W6ReMo (P2/m)

This crystal was built from W3Re (P2/m; itself made from W by substitution) by making a 1 + 1 superlattice of Re and Mo (001) planes ({211} on the underlying cubic axes).

The DFT code relaxed the cell in PBEsol, with the DFT code's soft PAW datasets, plane waves to 420 eV, Gaussian smearing of 0.1 eV. A copy was also relaxed with the machine-learned potential PET-OMAD-S and r2SCAN.

Computing times, on virtual CPUs of a shared Intel Xeon (Granite Rapids) server
Method | k-points | One run
PBEsol | 15×9×4 | 4.7 min on 1 CPU
r2SCAN | 15×9×4 | 2.4 min on 2 CPUs
PET-OMAD-S | n/a | under 1 s on 1 CPU
One run is the wall time to compute the 8-atom cell from scratch, at fixed geometry with those k-points, plus any analysis of its bands, orbitals and charges, which differs between methods.

The density of states is a broadened average over interpolated bands, and can be 20% or more from the value at the Fermi level itself.

data_W6ReMo
_symmetry_space_group_name_H-M 'P2/m'
_symmetry_Int_Tables_number 10
_cell_length_a 2.727
_cell_length_b 4.437
_cell_length_c 10.297
_cell_angle_alpha 90
_cell_angle_beta 95.02
_cell_angle_gamma 90
loop_
_atom_site_label
_atom_site_fract_x
_atom_site_fract_y
_atom_site_fract_z
W1 0.245 0 0.2508
W2 0.8714 0.5 0.1256
W3 0.6203 0.5 0.3758
Mo1 0.5 0 0
Re1 0 0 0.5

At 0 K, PBEsol finds no imaginary vibration at the zone centre. In PBEsol it is unstable against its elements.

Property | PBEsol | PET-OMAD-S | r2SCAN
Formation energy (eV/atom) | 0.029 | 0.017 | 0.022
Volume per atom (Å³) | 15.51 | 15.52 | 15.74
Bulk modulus (GPa) | 326 | 300 | n/a
Density of states within 0.4 eV of E_F (states/eV per atom) | 0.62 | n/a | 0.56
Shear modulus (GPa) | 152 | 112 | n/a

It has no band gap in PBEsol.